Relaxed structures: CoPb2TeO6

In CoPb2TeO6, every Pb atom was replaced by Ge or Cd. Each began in the structure of CoPb2TeO6, and the atoms and the lattice relaxed within its symmetry.

CoPb2TeO6 (Fm-3m), spin-polarized, not the ground state, unstable to distortion according to a learned potential, relaxed in PBE (Quantum ESPRESSO) (doubtful):
{"group": "Fm-3m", "cell": {"a": 8.095}, "sites": [["Co", "4a", 0, 0, 0], ["O", "24e", 0, 0, 0.2536], ["Pb", "8c", 0.25, 0.25, 0.25], ["Te", "4b", 0, 0, 0.5]]}

CoCd2TeO6 (Fm-3m), held on the lattice of CoPb2TeO6, spin-polarized, relaxed in PBE (Quantum ESPRESSO) (doubtful):
{"group": "Fm-3m", "cell": {"a": 8.095}, "sites": [["Cd", "8c", 0.25, 0.25, 0.25], ["Co", "4a", 0, 0, 0], ["O", "24e", 0, 0, 0.254], ["Te", "4b", 0, 0, 0.5]]}
